Relaxed structures: Au2Cu2SnBi

The Sn and Bi atoms of Au2Cu2SnBi were arranged in different patterns on the sites that they share. All patterns used one cell of 12 atoms with 4 of these sites, and the atoms and the lattice relaxed.

Au2Cu2SnBi (Fmm2), relaxed in r2SCAN (VASP):
{"group": "Fmm2", "cell": {"a": 5.989, "b": 6.017, "c": 12.781}, "sites": [["Au", "4a", 0, 0, 0.1213], ["Au", "4a", 0, 0, 0.8738], ["Bi", "4a", 0, 0, 0.346], ["Cu", "8b", 0.25, 0.25, 0.0025], ["Sn", "4a", 0, 0, 0.6541]]}

Au2Cu2SnBi (Fmm2), relaxed in PBEsol (VASP):
{"group": "Fmm2", "cell": {"a": 5.903, "b": 5.924, "c": 12.848}, "sites": [["Au", "4a", 0, 0, 0.121], ["Au", "4a", 0, 0, 0.8751], ["Bi", "4a", 0, 0, 0.3428], ["Cu", "8b", 0.25, 0.25, 0.002], ["Sn", "4a", 0, 0, 0.657]]}

Au2Cu2SnBi (Cmcm), relaxed in PBEsol (VASP):
{"group": "Cmcm", "cell": {"a": 5.885, "b": 12.942, "c": 5.894}, "sites": [["Au", "4c", 0, 0.122, 0.75], ["Au", "4c", 0, 0.3677, 0.75], ["Bi", "4c", 0, 0.4119, 0.25], ["Cu", "8d", 0.25, 0.25, 0], ["Sn", "4c", 0, 0.0944, 0.25]]}

Au2Cu2SnBi (Cmmm), relaxed in PBEsol (VASP):
{"group": "Cmmm", "cell": {"a": 5.842, "b": 12.967, "c": 5.925}, "sites": [["Au", "4i", 0, 0.3674, 0], ["Au", "4j", 0, 0.1134, 0.5], ["Bi", "4j", 0, 0.338, 0.5], ["Cu", "8o", 0.2491, 0, 0.2258], ["Sn", "4i", 0, 0.1562, 0]]}
